Relaxed structures: ThIr2Si2

Biaxial strain was applied to ThIr2Si2 in the (001) plane. Positive strain is tensile. Indices refer to the conventional cell of the ordered crystal (P4/nmm). The atoms and the rest of the lattice relaxed, so that the only stress is the imposed one.

ThIr2Si2 (P4/nmm), relaxed in r2SCAN:
{"group": "P4/nmm", "origin": 2, "cell": {"a": 4.177, "c": 9.932}, "sites": [["Ir", "2a", 0.25, 0.75, 0], ["Ir", "2c", 0.25, 0.25, 0.6263], ["Si", "2b", 0.25, 0.75, 0.5], ["Si", "2c", 0.25, 0.25, 0.8701], ["Th", "2c", 0.25, 0.25, 0.2558]]}

ThIr2Si2 (P4/nmm), relaxed in PBEsol:
{"group": "P4/nmm", "origin": 2, "cell": {"a": 4.147, "c": 9.897}, "sites": [["Ir", "2a", 0.25, 0.75, 0], ["Ir", "2c", 0.25, 0.25, 0.6267], ["Si", "2b", 0.25, 0.75, 0.5], ["Si", "2c", 0.25, 0.25, 0.8688], ["Th", "2c", 0.25, 0.25, 0.2536]]}

ThIr2Si2 (P4/nmm), -1.5% biaxial strain in the (001) plane, relaxed in r2SCAN:
{"group": "P4/nmm", "origin": 2, "cell": {"a": 4.114, "c": 10.082}, "sites": [["Ir", "2a", 0.25, 0.75, 0], ["Ir", "2c", 0.25, 0.25, 0.6286], ["Si", "2b", 0.25, 0.75, 0.5], ["Si", "2c", 0.25, 0.25, 0.8704], ["Th", "2c", 0.25, 0.25, 0.2538]]}

ThIr2Si2 (P4/nmm), -1.5% biaxial strain in the (001) plane, relaxed in PBEsol:
{"group": "P4/nmm", "origin": 2, "cell": {"a": 4.085, "c": 10.046}, "sites": [["Ir", "2a", 0.25, 0.75, 0], ["Ir", "2c", 0.25, 0.25, 0.6291], ["Si", "2b", 0.25, 0.75, 0.5], ["Si", "2c", 0.25, 0.25, 0.8691], ["Th", "2c", 0.25, 0.25, 0.2524]]}

ThIr2Si2 (P4/nmm), +1.5% biaxial strain in the (001) plane, relaxed in r2SCAN:
{"group": "P4/nmm", "origin": 2, "cell": {"a": 4.24, "c": 9.789}, "sites": [["Ir", "2a", 0.25, 0.75, 0], ["Ir", "2c", 0.25, 0.25, 0.624], ["Si", "2b", 0.25, 0.75, 0.5], ["Si", "2c", 0.25, 0.25, 0.8697], ["Th", "2c", 0.25, 0.25, 0.2578]]}

ThIr2Si2 (P4/nmm), +1.5% biaxial strain in the (001) plane, relaxed in PBEsol:
{"group": "P4/nmm", "origin": 2, "cell": {"a": 4.209, "c": 9.752}, "sites": [["Ir", "2a", 0.25, 0.75, 0], ["Ir", "2c", 0.25, 0.25, 0.6242], ["Si", "2b", 0.25, 0.75, 0.5], ["Si", "2c", 0.25, 0.25, 0.8685], ["Th", "2c", 0.25, 0.25, 0.255]]}

ThIr2Si2 (P4/nmm), +3% biaxial strain in the (001) plane, relaxed in r2SCAN:
{"group": "P4/nmm", "origin": 2, "cell": {"a": 4.302, "c": 9.658}, "sites": [["Ir", "2a", 0.25, 0.75, 0], ["Ir", "2c", 0.25, 0.25, 0.6219], ["Si", "2b", 0.25, 0.75, 0.5], ["Si", "2c", 0.25, 0.25, 0.8696], ["Th", "2c", 0.25, 0.25, 0.2591]]}

ThIr2Si2 (P4/nmm), +3% biaxial strain in the (001) plane, relaxed in PBEsol:
{"group": "P4/nmm", "origin": 2, "cell": {"a": 4.271, "c": 9.616}, "sites": [["Ir", "2a", 0.25, 0.75, 0], ["Ir", "2c", 0.25, 0.25, 0.6219], ["Si", "2b", 0.25, 0.75, 0.5], ["Si", "2c", 0.25, 0.25, 0.8686], ["Th", "2c", 0.25, 0.25, 0.2564]]}

ThIr2Si2 (P4/nmm), +3% biaxial strain in the (001) plane, other dimensions held, relaxed in r2SCAN:
{"group": "P4/nmm", "origin": 2, "cell": {"a": 4.302, "c": 9.932}, "sites": [["Ir", "2a", 0.25, 0.75, 0], ["Ir", "2c", 0.25, 0.25, 0.6232], ["Si", "2b", 0.25, 0.75, 0.5], ["Si", "2c", 0.25, 0.25, 0.8703], ["Th", "2c", 0.25, 0.25, 0.2592]]}

ThIr2Si2 (P4/nmm), +3% biaxial strain in the (001) plane, other dimensions held, relaxed in PBEsol:
{"group": "P4/nmm", "origin": 2, "cell": {"a": 4.271, "c": 9.897}, "sites": [["Ir", "2a", 0.25, 0.75, 0], ["Ir", "2c", 0.25, 0.25, 0.6235], ["Si", "2b", 0.25, 0.75, 0.5], ["Si", "2c", 0.25, 0.25, 0.8691], ["Th", "2c", 0.25, 0.25, 0.256]]}
